Relaxed structures: Ga3Al5As8

In Ga3Al5As8, one Ga atom in 6 (site 2 of 2) was replaced by Zn, Ge or Sn. All runs used one cell of 32 atoms, in which the atoms and the lattice relaxed.

Ga3Al5As8 (Pmm2), relaxed in r2SCAN (our DFT code):
{"group": "Pmm2", "cell": {"a": 4.016, "b": 8.026, "c": 11.338}, "sites": [["Al", "1c", 0.5, 0, 0.2502], ["Al", "1c", 0.5, 0, 0.7503], ["Al", "1d", 0.5, 0.5, 0.7502], ["Al", "2g", 0, 0.2499, 0.4999], ["As", "1a", 0, 0, 0.3749], ["As", "1a", 0, 0, 0.875], ["As", "1b", 0, 0.5, 0.3749], ["As", "1b", 0, 0.5, 0.8747], ["As", "2h", 0.5, 0.2498, 0.125], ["As", "2h", 0.5, 0.2501, 0.625], ["Ga", "1d", 0.5, 0.5, 0.2494], ["Ga", "2g", 0, 0.2505, 0.0002]]}

Ga3Al5As8 (Pmm2), relaxed in PBEsol (our DFT code):
{"group": "Pmm2", "cell": {"a": 4.013, "b": 8.019, "c": 11.325}, "sites": [["Al", "1a", 0, 0, 0.25], ["Al", "1a", 0, 0, 0.7505], ["Al", "1b", 0, 0.5, 0.7503], ["Al", "2h", 0.5, 0.2501, 0.4999], ["As", "1c", 0.5, 0, 0.3748], ["As", "1c", 0.5, 0, 0.8754], ["As", "1d", 0.5, 0.5, 0.3745], ["As", "1d", 0.5, 0.5, 0.875], ["As", "2g", 0, 0.25, 0.1249], ["As", "2g", 0, 0.2501, 0.6251], ["Ga", "1b", 0, 0.5, 0.2494], ["Ga", "2h", 0.5, 0.2505, 0.0002]]}

Ga3Al5As8 (Pmm2), relaxed in LDA (CP2K):
{"group": "Pmm2", "cell": {"a": 3.984, "b": 7.96, "c": 11.241}, "sites": [["Al", "1a", 0, 0, 0.2501], ["Al", "1a", 0, 0, 0.7504], ["Al", "1b", 0, 0.5, 0.7503], ["Al", "2h", 0.5, 0.25, 0.4999], ["As", "1c", 0.5, 0, 0.3748], ["As", "1c", 0.5, 0, 0.875], ["As", "1d", 0.5, 0.5, 0.375], ["As", "1d", 0.5, 0.5, 0.8746], ["As", "2g", 0, 0.2497, 0.125], ["As", "2g", 0, 0.2501, 0.625], ["Ga", "1b", 0, 0.5, 0.2495], ["Ga", "2h", 0.5, 0.2505, 0.0002]]}

Zn substituting for Ga (site 2 of 2) in Ga3Al5As8 (Pmm2), 1 in 6, relaxed in r2SCAN (our DFT code):
{"group": "Fmm2", "cell": {"a": 7.971, "b": 16.081, "c": 22.781}, "sites": [["Al", "4a", 0, 0, 0.3749], ["Al", "4a", 0, 0, 0.8749], ["Al", "8c", 0, 0.2496, 0.8748], ["Al", "8c", 0, 0.2497, 0.6244], ["Al", "16e", 0.249, 0.1246, 0.2495], ["As", "8b", 0.25, 0.25, 0.1876], ["As", "8b", 0.25, 0.25, 0.4373], ["As", "8c", 0, 0.1247, 0.0627], ["As", "8c", 0, 0.1248, 0.5634], ["As", "8c", 0, 0.1248, 0.8126], ["As", "8c", 0, 0.1253, 0.3131], ["As", "8d", 0.2488, 0, 0.6881], ["As", "8d", 0.2499, 0, 0.4381], ["Ga", "4a", 0, 0, 0.1246], ["Ga", "16e", 0.2474, 0.1254, 0.5001], ["Zn", "4a", 0, 0, 0.6233]]}

Zn substituting for Ga (site 2 of 2) in Ga3Al5As8 (Pmm2), 1 in 6, relaxed in PBEsol (our DFT code):
{"group": "Fmm2", "cell": {"a": 7.958, "b": 16.071, "c": 22.751}, "sites": [["Al", "4a", 0, 0, 0.3749], ["Al", "4a", 0, 0, 0.8749], ["Al", "8c", 0, 0.2496, 0.8748], ["Al", "8c", 0, 0.2498, 0.6242], ["Al", "16e", 0.249, 0.1244, 0.2493], ["As", "8b", 0.25, 0.25, 0.1876], ["As", "8b", 0.25, 0.25, 0.4376], ["As", "8c", 0, 0.1242, 0.5637], ["As", "8c", 0, 0.1245, 0.0627], ["As", "8c", 0, 0.1247, 0.8125], ["As", "8c", 0, 0.1253, 0.3131], ["As", "8d", 0.2478, 0, 0.6875], ["As", "8d", 0.2499, 0, 0.4383], ["Ga", "4a", 0, 0, 0.1248], ["Ga", "16e", 0.2472, 0.1255, 0.5001], ["Zn", "4a", 0, 0, 0.6234]]}

Zn substituting for Ga (site 2 of 2) in Ga3Al5As8 (Pmm2), 1 in 6, relaxed in LDA (CP2K):
{"group": "Fmm2", "cell": {"a": 7.902, "b": 15.948, "c": 22.584}, "sites": [["Al", "4a", 0, 0, 0.3749], ["Al", "4a", 0, 0, 0.8749], ["Al", "8c", 0, 0.2496, 0.8748], ["Al", "8c", 0, 0.2497, 0.6243], ["Al", "16e", 0.249, 0.1244, 0.2493], ["As", "8b", 0.25, 0.25, 0.1876], ["As", "8b", 0.25, 0.25, 0.4374], ["As", "8c", 0, 0.1242, 0.5638], ["As", "8c", 0, 0.1247, 0.0628], ["As", "8c", 0, 0.1247, 0.8125], ["As", "8c", 0, 0.1253, 0.3131], ["As", "8d", 0.2477, 0, 0.6877], ["As", "8d", 0.2499, 0, 0.4381], ["Ga", "4a", 0, 0, 0.1248], ["Ga", "16e", 0.2473, 0.1255, 0.5001], ["Zn", "4a", 0, 0, 0.6236]]}

Ge substituting for Ga (site 2 of 2) in Ga3Al5As8 (Pmm2), 1 in 6, relaxed in r2SCAN (our DFT code):
{"group": "Fmm2", "cell": {"a": 8.069, "b": 16.086, "c": 22.697}, "sites": [["Al", "4a", 0, 0, 0.3751], ["Al", "4a", 0, 0, 0.8749], ["Al", "8c", 0, 0.2495, 0.8752], ["Al", "8c", 0, 0.2498, 0.1254], ["Al", "16e", 0.2484, 0.1255, 0.2504], ["As", "8b", 0.25, 0.25, 0.1874], ["As", "8b", 0.25, 0.25, 0.4372], ["As", "8c", 0, 0.1247, 0.8121], ["As", "8c", 0, 0.1256, 0.3131], ["As", "8c", 0, 0.1258, 0.0622], ["As", "8c", 0, 0.1267, 0.5615], ["As", "8d", 0.2401, 0, 0.1887], ["As", "8d", 0.2499, 0, 0.9372], ["Ga", "4a", 0, 0, 0.1232], ["Ga", "16e", 0.2491, 0.1249, 0.9996], ["Ge", "4a", 0, 0, 0.6267]]}

Ge substituting for Ga (site 2 of 2) in Ga3Al5As8 (Pmm2), 1 in 6, relaxed in PBEsol (our DFT code):
{"group": "Fmm2", "cell": {"a": 8.063, "b": 16.079, "c": 22.637}, "sites": [["Al", "4a", 0, 0, 0.3751], ["Al", "4a", 0, 0, 0.8749], ["Al", "8c", 0, 0.2495, 0.8754], ["Al", "8c", 0, 0.2498, 0.1254], ["Al", "16e", 0.2487, 0.1255, 0.2504], ["As", "8b", 0.25, 0.25, 0.1874], ["As", "8b", 0.25, 0.25, 0.4376], ["As", "8c", 0, 0.1247, 0.8121], ["As", "8c", 0, 0.1255, 0.313], ["As", "8c", 0, 0.1257, 0.0621], ["As", "8c", 0, 0.1264, 0.5616], ["As", "8d", 0.2411, 0, 0.1883], ["As", "8d", 0.2499, 0, 0.9373], ["Ga", "4a", 0, 0, 0.123], ["Ga", "16e", 0.249, 0.1248, 0.9997], ["Ge", "4a", 0, 0, 0.6266]]}

Ge substituting for Ga (site 2 of 2) in Ga3Al5As8 (Pmm2), 1 in 6, relaxed in LDA (CP2K):
{"group": "Fmm2", "cell": {"a": 8.011, "b": 15.948, "c": 22.482}, "sites": [["Al", "4a", 0, 0, 0.375], ["Al", "4a", 0, 0, 0.8749], ["Al", "8c", 0, 0.2496, 0.8754], ["Al", "8c", 0, 0.25, 0.6254], ["Al", "16e", 0.2488, 0.1255, 0.2504], ["As", "8b", 0.25, 0.25, 0.1874], ["As", "8b", 0.25, 0.25, 0.4374], ["As", "8c", 0, 0.1248, 0.8121], ["As", "8c", 0, 0.1255, 0.3129], ["As", "8c", 0, 0.126, 0.5618], ["As", "8c", 0, 0.1261, 0.0621], ["As", "8d", 0.2412, 0, 0.1884], ["As", "8d", 0.2499, 0, 0.937], ["Ga", "4a", 0, 0, 0.123], ["Ga", "16e", 0.2491, 0.1247, 0.9997], ["Ge", "4a", 0, 0, 0.627]]}

Sn substituting for Ga (site 2 of 2) in Ga3Al5As8 (Pmm2), 1 in 6, relaxed in r2SCAN (our DFT code):
{"group": "Fmm2", "cell": {"a": 8.103, "b": 16.181, "c": 22.763}, "sites": [["Al", "4a", 0, 0, 0.3753], ["Al", "4a", 0, 0, 0.8751], ["Al", "8c", 0, 0.2478, 0.1257], ["Al", "8c", 0, 0.2497, 0.875], ["Al", "16e", 0.2481, 0.1267, 0.2516], ["As", "8b", 0.25, 0.25, 0.1876], ["As", "8b", 0.25, 0.25, 0.4361], ["As", "8c", 0, 0.1247, 0.8125], ["As", "8c", 0, 0.1252, 0.0622], ["As", "8c", 0, 0.1257, 0.3137], ["As", "8c", 0, 0.1337, 0.5583], ["As", "8d", 0.2325, 0, 0.1921], ["As", "8d", 0.2498, 0, 0.9372], ["Ga", "4a", 0, 0, 0.123], ["Ga", "16e", 0.2468, 0.1259, 0.9985], ["Sn", "4a", 0, 0, 0.6255]]}

Sn substituting for Ga (site 2 of 2) in Ga3Al5As8 (Pmm2), 1 in 6, relaxed in PBEsol (our DFT code):
{"group": "Fmm2", "cell": {"a": 8.098, "b": 16.159, "c": 22.728}, "sites": [["Al", "4a", 0, 0, 0.3753], ["Al", "4a", 0, 0, 0.8752], ["Al", "8c", 0, 0.2481, 0.1258], ["Al", "8c", 0, 0.2497, 0.8751], ["Al", "16e", 0.2483, 0.1269, 0.2516], ["As", "8b", 0.25, 0.25, 0.1875], ["As", "8b", 0.25, 0.25, 0.4363], ["As", "8c", 0, 0.1247, 0.8126], ["As", "8c", 0, 0.1254, 0.062], ["As", "8c", 0, 0.1256, 0.3136], ["As", "8c", 0, 0.133, 0.5583], ["As", "8d", 0.2323, 0, 0.1919], ["As", "8d", 0.2498, 0, 0.9373], ["Ga", "4a", 0, 0, 0.1226], ["Ga", "16e", 0.2466, 0.1257, 0.9985], ["Sn", "4a", 0, 0, 0.6259]]}

Sn substituting for Ga (site 2 of 2) in Ga3Al5As8 (Pmm2), 1 in 6, relaxed in LDA (CP2K):
{"group": "Fmm2", "cell": {"a": 8.039, "b": 16.039, "c": 22.548}, "sites": [["Al", "4a", 0, 0, 0.1247], ["Al", "4a", 0, 0, 0.6249], ["Al", "8c", 0, 0.2482, 0.3742], ["Al", "8c", 0, 0.2498, 0.6248], ["Al", "16e", 0.2485, 0.1268, 0.2485], ["As", "8b", 0.25, 0.25, 0.0638], ["As", "8b", 0.25, 0.25, 0.3125], ["As", "8c", 0, 0.1248, 0.6874], ["As", "8c", 0, 0.1256, 0.1865], ["As", "8c", 0, 0.1257, 0.4379], ["As", "8c", 0, 0.1326, 0.9413], ["As", "8d", 0.2333, 0, 0.3082], ["As", "8d", 0.2498, 0, 0.5629], ["Ga", "4a", 0, 0, 0.3775], ["Ga", "16e", 0.2467, 0.1256, 0.5014], ["Sn", "4a", 0, 0, 0.8741]]}
